Relaxed structures: Y2Si2O7

The outermost plane of O on both faces of a (110) film of Y2Si2O7 was replaced by S or Se. The film has 22 atoms in its cell. They relaxed, at the in-plane lattice that an earlier step gave it.

A (110) film of Y2Si2O7, about 11 Å thick, relaxed in PBE (VASP):
22
Lattice="4.7816 0.0003 0 -0.7176 5.6545 0 0 0 22.5869" pbc="T T F"
O 3.195 3.475 6.442
O 1.668 1.125 6.691
Y -0.045 4.876 7.033
Si 2.343 2.44 7.377
O 1.19 3.432 8.106
O 3.305 1.914 8.647
O 4.014 5.274 9.037
Si 3.837 0.815 9.754
Y 0.663 3.818 10.265
O 2.583 0.115 10.548
O -0.004 1.708 10.773
O 2.157 3.111 11.814
O -0.43 4.704 12.039
Y 1.491 1.001 12.322
Si 3.099 4.004 12.833
O 2.204 5.2 13.55
O 3.631 2.906 13.94
O 0.964 1.387 14.481
Si -0.189 2.379 15.21
Y 1.481 5.597 15.554
O 0.486 3.694 15.895
O 3.741 1.344 16.145

A (110) film of Y2Si2O7, about 11 Å thick, with S for the outermost O, relaxed in PBE (VASP):
22
Lattice="4.7816 0.0003 0 -0.7176 5.6545 0 0 0 22.7033" pbc="T T F"
S 2.759 3.674 5.924
O 1.469 1.047 6.797
Y 0.195 4.732 7.044
Si 2.224 2.298 7.476
O 1.21 3.259 8.367
O 3.405 1.767 8.504
O 4.075 5.167 9.065
Si 3.891 0.735 9.71
Y 0.609 3.813 10.406
O 2.603 0.096 10.506
O -0.007 1.666 10.755
O 2.161 3.153 11.948
O -0.449 4.723 12.197
Y 1.545 1.006 12.297
Si 3.044 4.084 12.994
O 2.142 5.307 13.639
O 3.531 3.052 14.199
O 0.944 1.56 14.337
Si -0.07 2.521 15.228
Y 1.959 0.087 15.659
O 0.684 3.772 15.906
S 4.177 1.146 16.78

A (110) film of Y2Si2O7, about 11 Å thick, with Se for the outermost O, relaxed in PBE (VASP):
22
Lattice="4.7816 0.0003 0 -0.7176 5.6545 0 0 0 22.7033" pbc="T T F"
Se 2.734 3.652 5.71
O 1.42 1.04 6.828
Y 0.179 4.725 7.042
Si 2.217 2.278 7.472
O 1.247 3.28 8.362
O 3.41 1.747 8.486
O 4.063 5.144 9.074
Si 3.89 0.726 9.707
Y 0.619 3.813 10.404
O 2.598 0.102 10.509
O -0.004 1.666 10.741
O 2.158 3.153 11.963
O -0.444 4.717 12.195
Y 1.535 1.006 12.3
Si 3.046 4.093 12.997
O 2.155 5.33 13.629
O 3.526 3.072 14.217
O 0.907 1.539 14.341
Si -0.063 2.541 15.231
Y 1.975 0.094 15.662
O 0.734 3.779 15.875
Se 4.202 1.167 16.993
